Cr3AlN (Pm-3m)

Cr3AlN was modelled from Mn3GaN (Pm-3m) by replacing Mn by Co, then replacing Co by Cr, then replacing Ga by Al.

Structure relaxed by PBEsol in the program VASP. Relaxed separately: the machine-learned potential MACE-MPA-0, r2SCAN (VASP) and PBE (GPAW).

Computing times, on virtual CPUs of a shared server
Method | k-points | One run
PBEsol (VASP) | 11×11×11 | not given
PBE (GPAW) | 11×11×11 | 94 s on 2 CPUs
r2SCAN (VASP) | 11×11×11 | not given
MACE-MPA-0 | n/a | under 1 s on 1 CPU
One run is the wall time to compute the 5-atom cell from scratch, at fixed geometry with those k-points, plus any analysis of its bands, orbitals and charges, which differs between methods.

The density of states is a broadened average over interpolated bands, and can be 20% or more from the value at the Fermi level itself. The properties listed below are for a state with no moment on Cr.

Cubic, Pm-3m (No. 221), with a = 3.783 Å
N 1b (1/2, 1/2, 1/2)
Cr 3c (0, 1/2, 1/2)
Al 1a (0, 0, 0)

At 0 K, PBEsol finds no imaginary vibration at the zone centre.

Property | Method and value
Formation energy (eV/atom) | PBEsol gives −0.395, MACE-MPA-0 gives −0.282, r2SCAN gives −0.156
Volume per atom (Å³) | PBEsol gives 10.83, MACE-MPA-0 gives 11.28, r2SCAN gives 10.98, PBE gives 11.21
Bulk modulus (GPa) | PBEsol gives 257, MACE-MPA-0 gives 217
Density of states at E_F (states/eV per atom) | PBEsol gives 1.07, r2SCAN gives 0.95, PBE gives 1.10
Shear modulus (GPa) | PBEsol gives 118, MACE-MPA-0 gives 71
Debye temperature from elasticity (K) | PBEsol gives 664, MACE-MPA-0 gives 523
Highest phonon at Γ (cm⁻¹) | PBEsol gives 681, MACE-MPA-0 gives 580

It has no band gap in PBEsol, and the states at the Fermi level are mainly Cr d.